Cu4ZnCdSn2S8 (C2)

This crystal was derived from Cu2ZnSnS4 (I-4) by replacing 50% of the Zn by Cd in an ordered pattern.

Method
VASP relaxed the cell in HSE06, with PBE PAW potentials (S, Cu, Zn, Cd, Sn_d), a 500 eV cutoff, Gaussian smearing of 0.02 eV, 25% exact exchange screened at 0.2 1/Å, and energies, forces and stresses corrected to twice the k-points along each axis by r2SCAN's change. A copy was also relaxed with r2SCAN (VASP).

Computing times, on virtual CPUs of a shared Intel Xeon server
Method | k-points | One run
HSE06 (VASP) | 3×3×3 | 40 min on 16 CPUs
r2SCAN (VASP) | 4×4×4 | 3.9 min on 16 CPUs
HLE17 (VASP) | 4×4×4 | 7.5 min on 8 CPUs
r2SCAN0 (VASP) | 3×3×2 | 11 min on 16 CPUs
One run is the wall time to compute the 16-atom cell from scratch, at fixed geometry with those k-points, plus any analysis of its bands, orbitals and charges, which differs between methods. Semilocal runs correct the energies, forces and stresses of HSE06 (VASP) for a coarse k-mesh, and a single run's time leaves them out.

The formation energy's elemental references include the S8 molecule. The HSE06 k-mesh is coarse, which can put its gap about 0.05 eV off.

Structure
The crystal is monoclinic, C2 (No. 5), with a = 7.771 Å, b = 11.043 Å, c = 7.779 Å, β = 90.0°. Its sites are S 4c (0.266, 0.6312, 0.005), 4c (0.252, 0.1200, 0.506), 4c (0.003, 0.8769, 0.249), 4c (0.009, 0.3721, 0.733); Cu 2a (0, 0.9971, 0), 2b (0, 0.5034, 1/2), 4c (0.255, 0.2499, 0.745); Cd 2a (0, 0.5004, 0); Zn 2b (0, 0.9990, 1/2); Sn 4c (0.247, 0.2499, 0.255).

Properties
Band gap (eV): HSE06 gives 1.37, r2SCAN gives 0.39
Formation energy (eV/atom): HSE06 gives −0.543, r2SCAN gives −0.552
Volume per atom (Å³): HSE06 gives 20.86, r2SCAN gives 20.50

In HSE06 the valence edge is mainly Cu d and S p; the conduction edge is mainly S s, Sn s and S p. r2SCAN0 typically makes a semiconductor's gap 0.7 eV too wide. The hybrid r2SCAN0 in the program VASP disagrees on the band gap, giving 2.22 eV. Local-orbital LDA in the program GPAW disagrees on the band gap, giving 0.03 eV.

Experiment
The measured band gap is 1.27 eV at 295 K (Xiao et al., 2013; on samples of about this composition whose sites are disordered), while HSE06 gives 1.37 eV.

Stability
At 0 K, the machine-learned potential PET-MAD-S 1.6 finds no imaginary vibration in a supercell of 64 atoms. Its HSE06 energy of mixing from Cu2ZnSnS4 and Cu2CdSnS4 in the I-4 structure is +4 meV/atom.